MgZr2TiBi2 (Immm)

The starting structure is that of ZrTiAs (I4/mmm), with half of the Ti replaced by Mg and As replaced by Bi in one ordered arrangement.

Method
Structure relaxed by PBE in the program VASP. Relaxed separately: the machine-learned potential PET-OMat-S.

Computing times, on virtual CPUs of a shared server
Method | k-points | One run
PBE (VASP) | 9×9×9 | 3.6 min on 2 CPUs
PET-OMat-S | n/a | under 1 s on 1 CPU
One run is the wall time to compute the 6-atom cell from scratch, at fixed geometry with those k-points, plus any analysis of its bands, orbitals and charges, which differs between methods.

The density of states is a broadened average over interpolated bands, and can be 20% or more from the value at the Fermi level itself.

Structure
data_MgZr2TiBi2
_symmetry_space_group_name_H-M 'Immm'
_symmetry_Int_Tables_number 71
_cell_length_a 4.17
_cell_length_b 4.446
_cell_length_c 14.924
_cell_angle_alpha 90
_cell_angle_beta 90
_cell_angle_gamma 90
loop_
_atom_site_label
_atom_site_fract_x
_atom_site_fract_y
_atom_site_fract_z
Mg1 0.5 0 0
Ti1 0 0.5 0
Zr1 0 0 0.3426
Bi1 0 0 0.1416

Properties
Property | Method and value
Formation energy (eV/atom) | PBE gives −0.167, PET-OMat-S gives −0.144
Volume per atom (Å³) | PBE gives 23.06, PET-OMat-S gives 23.02
Density of states at E_F (states/eV per atom) | PBE gives 0.66

It has no band gap in PBE, and the states at the Fermi level are mainly Zr d and Ti d.

Stability
At 0 K, PET-OMat-S finds almost no stiffness against one strain.